Relaxed structures: HfZr2Se3S3

In HfZr2Se3S3, every Hf atom was replaced by Ti or Sn. Each began in the structure of HfZr2Se3S3, and the atoms and the lattice relaxed within its symmetry.

HfZr2Se3S3 (P1), relaxed in HSE06+D3(BJ):
9
Lattice="6.3471 0.0006 0.0134 -3.173 5.4937 0.0191 0.0126 0.0282 5.8442" pbc="T T T"
S 5.285 1.805 1.427
Se 2.113 3.671 1.6
Se -1.06 5.488 1.603
Se 4.254 0.024 4.246
S 1.079 1.853 4.412
S -2.112 3.72 4.416
Hf 0.024 0.048 5.822
Zr 3.195 1.879 5.831
Zr -0.007 3.658 5.838

TiZr2Se3S3 (P1), relaxed in rVV10:
9
Lattice="6.3944 0.0058 -0.0167 -3.1923 5.5132 0.0585 -0.0155 0.0536 6.0093" pbc="T T T"
S 5.359 1.753 1.399
Se 2.165 3.744 1.616
Se -1.12 5.507 1.647
Se 4.324 0.056 4.377
S 1.026 1.83 4.583
S -2.194 3.833 4.621
Ti -0.001 0.075 5.998
Zr 3.193 1.914 5.975
Zr -0.036 3.687 6.007

TiZr2Se3S3 (P1), relaxed in HSE06+D3(BJ):
9
Lattice="6.2324 0.0058 -0.0245 -3.1114 5.3751 0.0561 -0.023 0.0473 5.7841" pbc="T T T"
S 5.23 1.708 1.383
Se 2.117 3.652 1.581
Se -1.098 5.37 1.614
Se 4.212 0.051 4.177
S 0.983 1.771 4.365
S -2.15 3.733 4.405
Zr 3.103 1.859 5.749
Ti -0.01 0.068 5.775
Zr -0.04 3.595 5.782

SnZr2Se3S3 (P1), relaxed in rVV10:
9
Lattice="6.5302 -0.012 -0.0905 -3.276 5.778 0.0828 -0.0835 0.0416 6.0329" pbc="T T T"
Sn 6.496 0.003 0.072
S -1.136 2.003 1.467
Se 2.132 3.755 1.619
Se -1.002 5.765 1.638
Se 4.311 0.038 4.345
S 4.262 3.882 4.522
S 1.012 1.989 4.556
Zr 3.185 2.032 5.878
Zr -0.132 3.794 5.944

SnZr2Se3S3 (P1), relaxed in HSE06+D3(BJ):
9
Lattice="6.3642 -0.0107 -0.0425 -3.1917 5.5721 0.0608 -0.0376 0.0435 5.8825" pbc="T T T"
Sn -0.008 0.014 0.078
S 5.274 1.881 1.399
Se 2.096 3.66 1.6
Se -1.026 5.561 1.62
Se 4.247 0.041 4.247
S 1.016 1.894 4.436
S -2.176 3.783 4.472
Zr 3.152 1.934 5.797
Zr -0.074 3.697 5.837

TiZr2Se3S3 (P1), held on the lattice of HfZr2Se3S3, relaxed in r2SCAN+D3(BJ):
9
Lattice="6.4356 0.0003 0.0138 -3.2175 5.5693 0.0248 0.0127 0.0338 6.064" pbc="T T T"
S 5.388 1.767 1.374
Se 2.17 3.786 1.558
Se -1.137 5.565 1.569
Se 4.386 0.026 4.507
S 1.065 1.82 4.685
S -2.179 3.848 4.699
Zr 3.24 1.909 6.041
Zr -0.012 3.702 6.049
Ti 0.027 0.057 6.057

TiZr2Se3S3 (P1), held on the lattice of HfZr2Se3S3, relaxed in rVV10:
9
Lattice="6.4973 0 0.0172 -3.2486 5.6233 0.0274 0.016 0.0388 6.0586" pbc="T T T"
S 5.436 1.783 1.395
Se 2.188 3.82 1.594
Se -1.146 5.618 1.604
Se 4.428 0.03 4.472
S 1.081 1.846 4.662
S -2.196 3.891 4.676
Ti 0.034 0.065 6.05
Zr 3.276 1.935 6.033
Zr -0.01 3.739 6.044

TiZr2Se3S3 (P1), held on the lattice of HfZr2Se3S3, relaxed in HSE06+D3(BJ):
9
Lattice="6.3471 0.0006 0.0133 -3.173 5.4937 0.0205 0.0125 0.0295 5.8437" pbc="T T T"
S 5.317 1.742 1.381
Se 2.144 3.736 1.556
Se -1.126 5.491 1.567
Se 4.331 0.022 4.287
S 1.045 1.787 4.455
S -2.15 3.793 4.469
Ti 0.027 0.053 5.835
Zr 3.195 1.88 5.82
Zr -0.011 3.65 5.828
